Relaxed structures: Zn4S2SeTe

Biaxial strain was applied to Zn4S2SeTe in the (010) plane. Positive strain is tensile. Indices refer to the conventional cell of the ordered crystal (Pmm2). On the tetragonal axes of the simpler crystal in which S and Se aren't told apart, (010) is of the type {100}. The atoms and the rest of the lattice relaxed, so that the only stress is the imposed one.

Zn4S2SeTe (Pmm2), relaxed in TPSS (VASP):
{"group": "Pmm2", "cell": {"a": 4.015, "b": 4.016, "c": 11.211}, "sites": [["S", "1b", 0, 0.5, 0.3682], ["S", "1c", 0.5, 0, 0.1421], ["Se", "1c", 0.5, 0, 0.6082], ["Te", "1b", 0, 0.5, 0.8815], ["Zn", "1a", 0, 0, 0.2553], ["Zn", "1a", 0, 0, 0.7353], ["Zn", "1d", 0.5, 0.5, 0.0281], ["Zn", "1d", 0.5, 0.5, 0.4814]]}

Zn4S2SeTe (Pmm2), -1% biaxial strain in the (010) plane, relaxed in PBEsol (VASP):
{"group": "Pmm2", "cell": {"a": 3.94, "b": 4.012, "c": 11.018}, "sites": [["S", "1b", 0, 0.5, 0.3673], ["S", "1c", 0.5, 0, 0.1417], ["Se", "1c", 0.5, 0, 0.607], ["Te", "1b", 0, 0.5, 0.8808], ["Zn", "1a", 0, 0, 0.2562], ["Zn", "1a", 0, 0, 0.7355], ["Zn", "1d", 0.5, 0.5, 0.0299], ["Zn", "1d", 0.5, 0.5, 0.4817]]}

Zn4S2SeTe (Pmm2), -1% biaxial strain in the (010) plane, relaxed in TPSS (VASP):
{"group": "Pmm2", "cell": {"a": 3.974, "b": 4.047, "c": 11.099}, "sites": [["S", "1b", 0, 0.5, 0.3672], ["S", "1c", 0.5, 0, 0.1415], ["Se", "1c", 0.5, 0, 0.6072], ["Te", "1b", 0, 0.5, 0.8808], ["Zn", "1a", 0, 0, 0.256], ["Zn", "1a", 0, 0, 0.7361], ["Zn", "1d", 0.5, 0.5, 0.0294], ["Zn", "1d", 0.5, 0.5, 0.4819]]}

Zn4S2SeTe (Pmm2), -2% biaxial strain in the (010) plane, relaxed in PBEsol (VASP):
{"group": "Pmm2", "cell": {"a": 3.9, "b": 4.044, "c": 10.906}, "sites": [["S", "1b", 0, 0.5, 0.3662], ["S", "1c", 0.5, 0, 0.141], ["Se", "1c", 0.5, 0, 0.6059], ["Te", "1b", 0, 0.5, 0.88], ["Zn", "1a", 0, 0, 0.257], ["Zn", "1a", 0, 0, 0.7364], ["Zn", "1d", 0.5, 0.5, 0.0313], ["Zn", "1d", 0.5, 0.5, 0.4822]]}

Zn4S2SeTe (Pmm2), -2% biaxial strain in the (010) plane, relaxed in TPSS (VASP):
{"group": "Pmm2", "cell": {"a": 3.934, "b": 4.081, "c": 10.987}, "sites": [["S", "1b", 0, 0.5, 0.3661], ["S", "1c", 0.5, 0, 0.1409], ["Se", "1c", 0.5, 0, 0.606], ["Te", "1b", 0, 0.5, 0.88], ["Zn", "1a", 0, 0, 0.257], ["Zn", "1a", 0, 0, 0.7368], ["Zn", "1d", 0.5, 0.5, 0.0308], ["Zn", "1d", 0.5, 0.5, 0.4824]]}

Zn4S2SeTe (Pmm2), -3% biaxial strain in the (010) plane, relaxed in PBEsol (VASP):
{"group": "Pmm2", "cell": {"a": 3.861, "b": 4.079, "c": 10.795}, "sites": [["S", "1b", 0, 0.5, 0.365], ["S", "1c", 0.5, 0, 0.1401], ["Se", "1c", 0.5, 0, 0.6047], ["Te", "1b", 0, 0.5, 0.8792], ["Zn", "1a", 0, 0, 0.2578], ["Zn", "1a", 0, 0, 0.7374], ["Zn", "1d", 0.5, 0.5, 0.0327], ["Zn", "1d", 0.5, 0.5, 0.4829]]}

Zn4S2SeTe (Pmm2), -3% biaxial strain in the (010) plane, relaxed in TPSS (VASP):
{"group": "Pmm2", "cell": {"a": 3.894, "b": 4.118, "c": 10.875}, "sites": [["S", "1b", 0, 0.5, 0.3649], ["S", "1c", 0.5, 0, 0.1401], ["Se", "1c", 0.5, 0, 0.6047], ["Te", "1b", 0, 0.5, 0.8791], ["Zn", "1a", 0, 0, 0.258], ["Zn", "1a", 0, 0, 0.7378], ["Zn", "1d", 0.5, 0.5, 0.0323], ["Zn", "1d", 0.5, 0.5, 0.4831]]}

Zn4S2SeTe (Pmm2), -3% biaxial strain in the (010) plane, other dimensions held, relaxed in PBEsol (VASP):
{"group": "Pmm2", "cell": {"a": 3.861, "b": 3.981, "c": 10.795}, "sites": [["S", "1b", 0, 0.5, 0.3662], ["S", "1c", 0.5, 0, 0.1411], ["Se", "1c", 0.5, 0, 0.606], ["Te", "1b", 0, 0.5, 0.8803], ["Zn", "1a", 0, 0, 0.2568], ["Zn", "1a", 0, 0, 0.7361], ["Zn", "1d", 0.5, 0.5, 0.0316], ["Zn", "1d", 0.5, 0.5, 0.4818]]}

Zn4S2SeTe (Pmm2), -3% biaxial strain in the (010) plane, other dimensions held, relaxed in TPSS (VASP):
{"group": "Pmm2", "cell": {"a": 3.894, "b": 4.016, "c": 10.875}, "sites": [["S", "1b", 0, 0.5, 0.3662], ["S", "1c", 0.5, 0, 0.141], ["Se", "1c", 0.5, 0, 0.606], ["Te", "1b", 0, 0.5, 0.8802], ["Zn", "1a", 0, 0, 0.2569], ["Zn", "1a", 0, 0, 0.7365], ["Zn", "1d", 0.5, 0.5, 0.031], ["Zn", "1d", 0.5, 0.5, 0.4821]]}
